Crystal record: CoCrS2Br2 (P21/m)

The starting structure is that of CrSBr (Pmmn), with 1/2 of the Cr replaced by Co in one ordered arrangement.

How was it computed?
r2SCAN+rVV10: meta-GGA DFT (VASP), gave the structure
HSE03: hybrid DFT (VASP), at the r2SCAN+rVV10 geometry
rev-vdW-DF2: plane-wave DFT (VASP), relaxed for itself

Computing times, on virtual CPUs of a shared Intel Xeon server
Method | k-points | One run
r2SCAN+rVV10 (VASP) | 3×7×3 | 6 min on 16 CPUs
rev-vdW-DF2 (VASP) | 3×7×3 | 4.6 min on 6 CPUs
HSE03 (VASP) | 2×4×2 | 13 min on 16 CPUs
One run is the wall time to compute the 12-atom cell from scratch, at fixed geometry with those k-points, plus any analysis of its bands, orbitals and charges, which differs between methods.

The formation energy's elemental references include the Br2 molecule and the S8 molecule. The spins were started parallel, and another order may lie lower.

Where are the atoms?
data_CoCrS2Br2
_symmetry_space_group_name_H-M 'P21/m'
_symmetry_Int_Tables_number 11
_cell_length_a 7.925
_cell_length_b 3.442
_cell_length_c 9.18
_cell_angle_alpha 90
_cell_angle_beta 90.21
_cell_angle_gamma 90
loop_
_atom_site_label
_atom_site_fract_x
_atom_site_fract_y
_atom_site_fract_z
S1 0.0648 0.25 0.3825
S2 0.0739 0.25 0.8688
Cr1 0.1322 0.25 0.1266
Co1 0.1176 0.25 0.6214
Br1 0.6688 0.25 0.3821
Br2 0.3588 0.75 0.1327

What is known of its stability?
At 0 K, rev-vdW-DF2 finds no imaginary vibration at the zone centre.

What does the calculation predict?
Property | Method and value
Band gap (eV) | r2SCAN+rVV10 gives 0.43, HSE03 gives 1.23, rev-vdW-DF2 gives 0.00
Formation energy (eV/atom) | r2SCAN+rVV10 gives −0.892, rev-vdW-DF2 gives −0.734
Spin moment per atom (μB) | r2SCAN+rVV10 gives 0.50, HSE03 gives 0.50, rev-vdW-DF2 gives 0.50
Volume per atom (Å³) | r2SCAN+rVV10 gives 20.87, rev-vdW-DF2 gives 20.77

In r2SCAN+rVV10 the valence edge is mainly Co d, Br p and Cr d; the conduction edge is mainly Co d and Cr d.